Relaxed structures: Rh3PtAl4

One point defect at a time was put into Rh3PtAl4: Rh-on-Al antisite (next to 8 Rh); Pt-on-Al antisite (next to 8 Rh); Pt vacancy. The perfect cell has 32 atoms. Its lattice was held, and the atoms relaxed.

Rh3PtAl4 (P4/mmm), relaxed in r2SCAN+SOC:
{"group": "P4/mmm", "cell": {"a": 2.937, "c": 12.543}, "sites": [["Al", "2h", 0.5, 0.5, 0.1217], ["Al", "2h", 0.5, 0.5, 0.3664], ["Pt", "1b", 0, 0, 0.5], ["Rh", "1a", 0, 0, 0], ["Rh", "2g", 0, 0, 0.2436]]}

A neutral Rh-on-Al antisite (next to 8 Rh) in Rh3PtAl4 (P4/mmm), 32-atom cell, relaxed in r2SCAN:
{"group": "I4mm", "cell": {"a": 5.875, "c": 25.085}, "sites": [["Al", "2a", 0, 0, 0.0664], ["Al", "2a", 0, 0, 0.1895], ["Al", "2a", 0, 0, 0.4324], ["Al", "2a", 0, 0, 0.5669], ["Al", "2a", 0, 0, 0.6874], ["Al", "2a", 0, 0, 0.8108], ["Al", "2a", 0, 0, 0.9352], ["Al", "4b", 0, 0.5, 0.0668], ["Al", "4b", 0, 0.5, 0.1883], ["Al", "4b", 0, 0.5, 0.3109], ["Al", "4b", 0, 0.5, 0.434], ["Pt", "8c", 0.2494, 0.2494, 0.5011], ["Rh", "2a", 0, 0, 0.3114], ["Rh", "8c", 0.2471, 0.2471, 0.8749], ["Rh", "8c", 0.2475, 0.2475, 0.7475], ["Rh", "8c", 0.2496, 0.2496, 0.1266]]}

A neutral Rh-on-Al antisite (next to 8 Rh) in Rh3PtAl4 (P4/mmm), 32-atom cell, relaxed in PBEsol:
{"group": "I4mm", "cell": {"a": 5.859, "c": 25.08}, "sites": [["Al", "2a", 0, 0, 0.0665], ["Al", "2a", 0, 0, 0.1896], ["Al", "2a", 0, 0, 0.4322], ["Al", "2a", 0, 0, 0.567], ["Al", "2a", 0, 0, 0.6874], ["Al", "2a", 0, 0, 0.8108], ["Al", "2a", 0, 0, 0.9352], ["Al", "4b", 0, 0.5, 0.0669], ["Al", "4b", 0, 0.5, 0.1883], ["Al", "4b", 0, 0.5, 0.3108], ["Al", "4b", 0, 0.5, 0.4339], ["Pt", "8c", 0.2494, 0.2494, 0.501], ["Rh", "2a", 0, 0, 0.3114], ["Rh", "8c", 0.2471, 0.2471, 0.8747], ["Rh", "8c", 0.2476, 0.2476, 0.7476], ["Rh", "8c", 0.2496, 0.2496, 0.1267]]}

A neutral Rh-on-Al antisite (next to 8 Rh) in Rh3PtAl4 (P4/mmm), 32-atom cell, relaxed in r2SCAN+SOC:
{"group": "I4mm", "cell": {"a": 5.873, "c": 25.085}, "sites": [["Al", "2a", 0, 0, 0.0663], ["Al", "2a", 0, 0, 0.1894], ["Al", "2a", 0, 0, 0.4325], ["Al", "2a", 0, 0, 0.5668], ["Al", "2a", 0, 0, 0.6874], ["Al", "2a", 0, 0, 0.8109], ["Al", "2a", 0, 0, 0.9352], ["Al", "4b", 0, 0.5, 0.0667], ["Al", "4b", 0, 0.5, 0.1882], ["Al", "4b", 0, 0.5, 0.3109], ["Al", "4b", 0, 0.5, 0.4341], ["Pt", "8c", 0.2494, 0.2494, 0.5011], ["Rh", "2a", 0, 0, 0.3114], ["Rh", "8c", 0.247, 0.247, 0.8749], ["Rh", "8c", 0.2475, 0.2475, 0.7475], ["Rh", "8c", 0.2496, 0.2496, 0.1266]]}

A neutral Pt-on-Al antisite (next to 8 Rh) in Rh3PtAl4 (P4/mmm), 32-atom cell, relaxed in r2SCAN:
{"group": "I4mm", "cell": {"a": 5.875, "c": 25.085}, "sites": [["Al", "2a", 0, 0, 0.0663], ["Al", "2a", 0, 0, 0.1888], ["Al", "2a", 0, 0, 0.4333], ["Al", "2a", 0, 0, 0.5667], ["Al", "2a", 0, 0, 0.6872], ["Al", "2a", 0, 0, 0.8109], ["Al", "2a", 0, 0, 0.9353], ["Al", "4b", 0, 0.5, 0.0666], ["Al", "4b", 0, 0.5, 0.1878], ["Al", "4b", 0, 0.5, 0.3109], ["Al", "4b", 0, 0.5, 0.4345], ["Pt", "2a", 0, 0, 0.3113], ["Pt", "8c", 0.2494, 0.2494, 0.5015], ["Rh", "8c", 0.2465, 0.2465, 0.876], ["Rh", "8c", 0.2468, 0.2468, 0.7465], ["Rh", "8c", 0.2496, 0.2496, 0.1261]]}

A neutral Pt-on-Al antisite (next to 8 Rh) in Rh3PtAl4 (P4/mmm), 32-atom cell, relaxed in PBEsol:
{"group": "I4mm", "cell": {"a": 5.859, "c": 25.08}, "sites": [["Al", "2a", 0, 0, 0.0663], ["Al", "2a", 0, 0, 0.189], ["Al", "2a", 0, 0, 0.4331], ["Al", "2a", 0, 0, 0.5668], ["Al", "2a", 0, 0, 0.6872], ["Al", "2a", 0, 0, 0.8109], ["Al", "2a", 0, 0, 0.9353], ["Al", "4b", 0, 0.5, 0.0667], ["Al", "4b", 0, 0.5, 0.1879], ["Al", "4b", 0, 0.5, 0.3109], ["Al", "4b", 0, 0.5, 0.4345], ["Pt", "2a", 0, 0, 0.3113], ["Pt", "8c", 0.2494, 0.2494, 0.5014], ["Rh", "8c", 0.2467, 0.2467, 0.8758], ["Rh", "8c", 0.247, 0.247, 0.7467], ["Rh", "8c", 0.2496, 0.2496, 0.1262]]}

A neutral Pt-on-Al antisite (next to 8 Rh) in Rh3PtAl4 (P4/mmm), 32-atom cell, relaxed in r2SCAN+SOC:
{"group": "I4mm", "cell": {"a": 5.873, "c": 25.085}, "sites": [["Al", "2a", 0, 0, 0.0662], ["Al", "2a", 0, 0, 0.1887], ["Al", "2a", 0, 0, 0.4334], ["Al", "2a", 0, 0, 0.5667], ["Al", "2a", 0, 0, 0.6871], ["Al", "2a", 0, 0, 0.811], ["Al", "2a", 0, 0, 0.9354], ["Al", "4b", 0, 0.5, 0.0666], ["Al", "4b", 0, 0.5, 0.1878], ["Al", "4b", 0, 0.5, 0.3109], ["Al", "4b", 0, 0.5, 0.4346], ["Pt", "2a", 0, 0, 0.3114], ["Pt", "8c", 0.2494, 0.2494, 0.5015], ["Rh", "8c", 0.2466, 0.2466, 0.876], ["Rh", "8c", 0.2469, 0.2469, 0.7465], ["Rh", "8c", 0.2497, 0.2497, 0.1261]]}

A neutral Pt vacancy in Rh3PtAl4 (P4/mmm), 32-atom cell, relaxed in r2SCAN:
{"group": "I4/mmm", "cell": {"a": 5.875, "c": 25.085}, "sites": [["Al", "16m", 0.245, 0.245, 0.0646], ["Al", "16m", 0.2491, 0.2491, 0.3117], ["Pt", "2b", 0, 0, 0.5], ["Pt", "4c", 0, 0.5, 0], ["Rh", "4d", 0, 0.5, 0.25], ["Rh", "4e", 0, 0, 0.1274], ["Rh", "4e", 0, 0, 0.2495], ["Rh", "4e", 0, 0, 0.3733], ["Rh", "8g", 0, 0.5, 0.1265]]}

A neutral Pt vacancy in Rh3PtAl4 (P4/mmm), 32-atom cell, relaxed in PBEsol:
{"group": "I4/mmm", "cell": {"a": 5.859, "c": 25.08}, "sites": [["Al", "16m", 0.2446, 0.2446, 0.0646], ["Al", "16m", 0.2489, 0.2489, 0.3116], ["Pt", "2b", 0, 0, 0.5], ["Pt", "4c", 0, 0.5, 0], ["Rh", "4d", 0, 0.5, 0.25], ["Rh", "4e", 0, 0, 0.1275], ["Rh", "4e", 0, 0, 0.2494], ["Rh", "4e", 0, 0, 0.3735], ["Rh", "8g", 0, 0.5, 0.1265]]}

A neutral Pt vacancy in Rh3PtAl4 (P4/mmm), 32-atom cell, relaxed in r2SCAN+SOC:
{"group": "I4/mmm", "cell": {"a": 5.873, "c": 25.085}, "sites": [["Al", "16m", 0.244, 0.244, 0.0643], ["Al", "16m", 0.249, 0.249, 0.3118], ["Pt", "2b", 0, 0, 0.5], ["Pt", "4c", 0, 0.5, 0], ["Rh", "4d", 0, 0.5, 0.25], ["Rh", "4e", 0, 0, 0.1274], ["Rh", "4e", 0, 0, 0.2496], ["Rh", "4e", 0, 0, 0.3738], ["Rh", "8g", 0, 0.5, 0.1264]]}
